Relaxed structures: LaTaP2Cl2

In LaTaP2Cl2, every Cl atom was replaced by F, Br or I. Each began in the structure of LaTaP2Cl2, and the atoms and the lattice relaxed within its symmetry.

LaTaP2Br2 (R-3m), held on the lattice of LaTaP2Cl2, relaxed in PBE:
{"group": "R-3m", "cell": {"a": 4.733, "c": 21.569}, "sites": [["Br", "6c", 0, 0, 0.1439], ["La", "3a", 0, 0, 0], ["P", "6c", 0, 0, 0.3884], ["Ta", "3b", 0, 0, 0.5]]}
